Pd7Pb (Fm-3m)

Pd7Pb was modelled from Ag7In (Fm-3m) by replacing In by Pb, then replacing Ag by Pd.

How was it computed?
r2SCAN: meta-GGA DFT (our DFT code), gave the structure
HSE06: hybrid DFT (our DFT code), relaxed for itself
PBEsol: plane-wave DFT (VASP), relaxed for itself
PET-OMat-S: machine-learned potential, relaxed for itself

Computing times, on virtual CPUs of a shared AMD EPYC server
Method | k-points | One run
r2SCAN (our DFT code) | 8×8×8 | 34 s on 1 CPU
r2SCAN (VASP) | 8×8×8 | not given
PBEsol (VASP) | 8×8×8 | not given
r2SCAN+rVV10 (VASP) | 8×8×8 | not given
mBEEF (VASP) | 8×8×8 | not given
HSE06 (our DFT code) | 7×7×7 | 39 s on 8 CPUs
PET-OMat-S | n/a | under 1 s on 1 CPU
PBEsol+DMFT (w2dynamics) | 10×10×10 | not given
One run is the wall time to compute the 8-atom cell from scratch, at fixed geometry with those k-points, plus any analysis of its bands, orbitals and charges, which differs between methods. DMFT's k-points and times are for primitive cells, which can have fewer atoms, and one run covers its bands and all the iterations of its loop.

HSE06 tends to make a metal's bands too wide and its moments too large, so a GGA is often nearer to measurement. The density of states is a broadened average over interpolated bands, and can be 20% or more from the value at the Fermi level itself.

Where are the atoms?
The crystal is cubic (Fm-3m). Its primitive cell in fractional coordinates:
a, b, c = 5.639, 5.639, 5.639 Å; α, β, γ = 60°, 60°, 60°
Pd 0 0 0
Pd 0.5 0 0
Pd 0.5 0 0.5
Pd 0 0.5 0.5
Pd 0 0.5 0
Pd 0.5 0.5 0
Pd 0 0 0.5
Pb 0.5 0.5 0.5

What does the calculation predict?
Property | r2SCAN | HSE06 | PBEsol | PET-OMat-S
Formation energy (eV/atom) | −0.163 | −0.267 | −0.140 | −0.146
Volume per atom (Å³) | 15.85 | 15.83 | 15.46 | 16.30
Bulk modulus (GPa) | 165 | 158 | 181 | 142
Density of states at E_F (states/eV per atom) | 1.18 | 0.78 | 1.28 | n/a
Shear modulus (GPa) | 37 | n/a | 44 | 33
Debye temperature from elasticity (K) | 230 | n/a | 252 | 220
Highest phonon at Γ (cm⁻¹) | n/a | 207 | n/a | 193

It has no band gap in r2SCAN, and the states at the Fermi level are mainly Pd d. It has none in HSE06 either. Dynamical mean-field theory (PBEsol+DMFT in w2dynamics; U = 5.1 eV and J = 0.7 eV on Pd d) describes the paramagnet at 600 K. Such results depend on U and J. The paramagnet is a Fermi liquid. It has a mass enhancement of 1.1 and no large unscreened d moment.

What is known of its stability?
At 0 K, LDA in our DFT code finds no imaginary vibration at the zone centre.